Orthorhombic Cs3BrI2 from first principles

The starting structure is that of CsI (Pm-3m), with 1/3 of the I replaced by Br in one ordered arrangement.

Structure relaxed by PBEsol in the program GPAW. Also run on that structure: the hybrid PBE0@PBE (GPAW). Relaxed separately: the machine-learned potential MACE-MPA-0.

Computing times, on virtual CPUs of a shared server
Method | k-points | One run
PBEsol (GPAW) | 5×5×6 | 1.8 min on 2 CPUs
PBE0@PBE (GPAW) | 3×3×4 | 3.8 min on 2 CPUs
MACE-MPA-0 | n/a | under 1 s on 1 CPU
One run is the wall time to compute the 6-atom cell from scratch, at fixed geometry with those k-points, plus any analysis of its bands, orbitals and charges, which differs between methods.

Spin-orbit coupling is left out of the properties listed below, though the crystal holds I. The formation energy's elemental references include the Br2 molecule and the I2 molecule.

The crystal is orthorhombic, Cmmm (No. 65), with a = 6.296 Å, b = 18.721 Å, c = 4.431 Å. Its sites are Br 2d (0, 0, 1/2); I 4j (0, 0.3328, 1/2); Cs 4i (0, 0.1598, 0), 2b (0, 1/2, 0).

Property | Method and value
Band gap (eV) | PBEsol gives 3.79, PBE0@PBE gives 5.66
Formation energy (eV/atom) | PBEsol gives −1.775, MACE-MPA-0 gives −1.723
Volume per atom (Å³) | PBEsol gives 43.52, MACE-MPA-0 gives 47.99
Bulk modulus (GPa) | PBEsol gives 14, MACE-MPA-0 gives 10
Harmonic-mean electron mass (m_e) | PBEsol gives 0.287
Harmonic-mean hole mass (m_e) | PBEsol gives 0.88
Shear modulus (GPa) | PBEsol gives 8, MACE-MPA-0 gives 6
Highest TO phonon at Γ (cm⁻¹) | PBEsol gives 73, MACE-MPA-0 gives 72

In PBEsol the gap is indirect; the valence edge is mainly I p; the conduction edge is mainly Cs s and I s.

At 0 K, PBEsol finds no imaginary vibration at the zone centre.